Relaxed structures: CsRhS2

In CsRhS2, every Cs atom was replaced by Na, K, Rb or Tl. Each began in the structure of CsRhS2, and the atoms and the lattice relaxed within its symmetry.

CsRhS2 (R3m), relaxed in BEEF-vdW (VASP):
{"group": "R3m", "cell": {"a": 3.789, "c": 22.486}, "sites": [["Cs", "3a", 0, 0, 0.9994], ["Rh", "3a", 0, 0, 0.8295], ["S", "3a", 0, 0, 0.2133], ["S", "3a", 0, 0, 0.4469]]}

CsRhS2 (R3m), relaxed in HSEsol+SOC (our DFT code):
{"group": "R3m", "cell": {"a": 3.678, "c": 22.048}, "sites": [["Cs", "3a", 0, 0, 0.9995], ["Rh", "3a", 0, 0, 0.8296], ["S", "3a", 0, 0, 0.2135], ["S", "3a", 0, 0, 0.4466]]}

NaRhS2 (R3m), relaxed in PBEsol (our DFT code):
{"group": "R3m", "cell": {"a": 3.588, "c": 19.009}, "sites": [["Na", "3a", 0, 0, 0.9983], ["Rh", "3a", 0, 0, 0.8302], ["S", "3a", 0, 0, 0.2248], ["S", "3a", 0, 0, 0.4359]]}

NaRhS2 (R3m), relaxed in BEEF-vdW (VASP):
{"group": "R3m", "cell": {"a": 3.634, "c": 19.302}, "sites": [["Na", "3a", 0, 0, 0.9984], ["Rh", "3a", 0, 0, 0.8302], ["S", "3a", 0, 0, 0.2264], ["S", "3a", 0, 0, 0.4341]]}

NaRhS2 (R3m), relaxed in HSE06 (our DFT code):
{"group": "R3m", "cell": {"a": 3.579, "c": 19.308}, "sites": [["Na", "3a", 0, 0, 0.9979], ["Rh", "3a", 0, 0, 0.8304], ["S", "3a", 0, 0, 0.2255], ["S", "3a", 0, 0, 0.4353]]}

NaRhS2 (R3m), relaxed in HSEsol+SOC (our DFT code):
{"group": "R3m", "cell": {"a": 3.553, "c": 19.158}, "sites": [["Na", "3a", 0, 0, 0.0021], ["Rh", "3a", 0, 0, 0.1696], ["S", "3a", 0, 0, 0.5647], ["S", "3a", 0, 0, 0.7745]]}

KRhS2 (R3m), relaxed in PBEsol (our DFT code):
{"group": "R3m", "cell": {"a": 3.655, "c": 20.287}, "sites": [["K", "3a", 0, 0, 0.9997], ["Rh", "3a", 0, 0, 0.8294], ["S", "3a", 0, 0, 0.2184], ["S", "3a", 0, 0, 0.4416]]}

KRhS2 (R3m), relaxed in BEEF-vdW (VASP):
{"group": "R3m", "cell": {"a": 3.714, "c": 20.954}, "sites": [["K", "3a", 0, 0, 0.9992], ["Rh", "3a", 0, 0, 0.8296], ["S", "3a", 0, 0, 0.219], ["S", "3a", 0, 0, 0.4413]]}

KRhS2 (R3m), relaxed in HSE06 (our DFT code):
{"group": "R3m", "cell": {"a": 3.648, "c": 20.782}, "sites": [["K", "3a", 0, 0, 0.9989], ["Rh", "3a", 0, 0, 0.8299], ["S", "3a", 0, 0, 0.2189], ["S", "3a", 0, 0, 0.4414]]}

KRhS2 (R3m), relaxed in HSEsol+SOC (our DFT code):
{"group": "R3m", "cell": {"a": 3.618, "c": 20.512}, "sites": [["K", "3a", 0, 0, 0.9991], ["Rh", "3a", 0, 0, 0.8298], ["S", "3a", 0, 0, 0.2191], ["S", "3a", 0, 0, 0.4412]]}

RbRhS2 (R3m), relaxed in PBEsol (our DFT code):
{"group": "R3m", "cell": {"a": 3.68, "c": 21.005}, "sites": [["Rb", "3a", 0, 0, 0.0002], ["Rh", "3a", 0, 0, 0.1707], ["S", "3a", 0, 0, 0.5558], ["S", "3a", 0, 0, 0.7843]]}

RbRhS2 (R3m), relaxed in BEEF-vdW (VASP):
{"group": "R3m", "cell": {"a": 3.745, "c": 21.691}, "sites": [["Rb", "3a", 0, 0, 0.0007], ["Rh", "3a", 0, 0, 0.1704], ["S", "3a", 0, 0, 0.5561], ["S", "3a", 0, 0, 0.7837]]}

RbRhS2 (R3m), relaxed in HSE06 (our DFT code):
{"group": "R3m", "cell": {"a": 3.675, "c": 21.541}, "sites": [["Rb", "3a", 0, 0, 0.0009], ["Rh", "3a", 0, 0, 0.1702], ["S", "3a", 0, 0, 0.5559], ["S", "3a", 0, 0, 0.7838]]}

RbRhS2 (R3m), relaxed in HSEsol+SOC (our DFT code):
{"group": "R3m", "cell": {"a": 3.643, "c": 21.241}, "sites": [["Rb", "3a", 0, 0, 0.9992], ["Rh", "3a", 0, 0, 0.8297], ["S", "3a", 0, 0, 0.2164], ["S", "3a", 0, 0, 0.4437]]}

TlRhS2 (R3m), relaxed in PBEsol (our DFT code):
{"group": "R3m", "cell": {"a": 3.605, "c": 20.98}, "sites": [["Rh", "3a", 0, 0, 0.8309], ["S", "3a", 0, 0, 0.219], ["S", "3a", 0, 0, 0.4431], ["Tl", "3a", 0, 0, 0.9962]]}

TlRhS2 (R3m), relaxed in BEEF-vdW (VASP):
{"group": "R3m", "cell": {"a": 3.674, "c": 21.853}, "sites": [["Rh", "3a", 0, 0, 0.8311], ["S", "3a", 0, 0, 0.2185], ["S", "3a", 0, 0, 0.4439], ["Tl", "3a", 0, 0, 0.9956]]}

TlRhS2 (R3m), relaxed in HSE06 (our DFT code):
{"group": "R3m", "cell": {"a": 3.617, "c": 21.553}, "sites": [["Rh", "3a", 0, 0, 0.1689], ["S", "3a", 0, 0, 0.5561], ["S", "3a", 0, 0, 0.7816], ["Tl", "3a", 0, 0, 0.0042]]}

TlRhS2 (R3m), relaxed in HSEsol+SOC (our DFT code):
{"group": "R3m", "cell": {"a": 3.577, "c": 21.202}, "sites": [["Rh", "3a", 0, 0, 0.169], ["S", "3a", 0, 0, 0.557], ["S", "3a", 0, 0, 0.7809], ["Tl", "3a", 0, 0, 0.0039]]}

RbRhS2 (R3m), held on the lattice of CsRhS2, relaxed in r2SCAN (our DFT code):
{"group": "R3m", "cell": {"a": 3.732, "c": 22.428}, "sites": [["Rb", "3a", 0, 0, 0.999], ["Rh", "3a", 0, 0, 0.8298], ["S", "3a", 0, 0, 0.215], ["S", "3a", 0, 0, 0.4453]]}

RbRhS2 (R3m), held on the lattice of CsRhS2, relaxed in PBEsol (our DFT code):
{"group": "R3m", "cell": {"a": 3.714, "c": 21.756}, "sites": [["Rb", "3a", 0, 0, 0.0003], ["Rh", "3a", 0, 0, 0.1705], ["S", "3a", 0, 0, 0.5542], ["S", "3a", 0, 0, 0.7858]]}

RbRhS2 (R3m), held on the lattice of CsRhS2, relaxed in BEEF-vdW (VASP):
{"group": "R3m", "cell": {"a": 3.789, "c": 22.486}, "sites": [["Rb", "3a", 0, 0, 0.0007], ["Rh", "3a", 0, 0, 0.1703], ["S", "3a", 0, 0, 0.5546], ["S", "3a", 0, 0, 0.7853]]}

RbRhS2 (R3m), held on the lattice of CsRhS2, relaxed in HSE06 (our DFT code):
{"group": "R3m", "cell": {"a": 3.713, "c": 22.366}, "sites": [["Rb", "3a", 0, 0, 0.0011], ["Rh", "3a", 0, 0, 0.1701], ["S", "3a", 0, 0, 0.5544], ["S", "3a", 0, 0, 0.7854]]}

RbRhS2 (R3m), held on the lattice of CsRhS2, relaxed in HSEsol+SOC (our DFT code):
{"group": "R3m", "cell": {"a": 3.678, "c": 22.048}, "sites": [["Rb", "3a", 0, 0, 0.9991], ["Rh", "3a", 0, 0, 0.8299], ["S", "3a", 0, 0, 0.2149], ["S", "3a", 0, 0, 0.4453]]}
